Relaxed structures: Mo4Ag

A uniaxial stress strained Mo4Ag along [010]. Positive strain is tensile. Indices refer to the conventional cell of the ordered crystal (Fmmm). On the cubic axes of the simpler crystal in which Mo and Ag aren't told apart, [010] is of the type <110>. The atoms and the rest of the lattice relaxed, so that the only stress is the imposed one.

Mo4Ag (Fmmm), -1.5% uniaxial strain along [010], relaxed in PBE (VASP):
{"group": "Fmmm", "cell": {"a": 3.193, "b": 4.358, "c": 23.098}, "sites": [["Ag", "4a", 0, 0, 0], ["Mo", "8i", 0, 0, 0.2012], ["Mo", "8i", 0, 0, 0.395]]}

Mo4Ag (Fmmm), +1.5% uniaxial strain along [010], relaxed in PBE (VASP):
{"group": "Fmmm", "cell": {"a": 3.159, "b": 4.491, "c": 22.923}, "sites": [["Ag", "4a", 0, 0, 0], ["Mo", "8i", 0, 0, 0.2013], ["Mo", "8i", 0, 0, 0.394]]}

Mo4Ag (Fmmm), +3% uniaxial strain along [010], relaxed in PBE (VASP):
{"group": "Fmmm", "cell": {"a": 3.145, "b": 4.557, "c": 22.842}, "sites": [["Ag", "4a", 0, 0, 0], ["Mo", "8i", 0, 0, 0.2013], ["Mo", "8i", 0, 0, 0.3935]]}

Mo4Ag (Fmmm), +3% uniaxial strain along [010], other dimensions held, relaxed in PBE (VASP):
{"group": "Fmmm", "cell": {"a": 3.175, "b": 4.557, "c": 23.01}, "sites": [["Ag", "4a", 0, 0, 0], ["Mo", "8i", 0, 0, 0.2014], ["Mo", "8i", 0, 0, 0.3931]]}
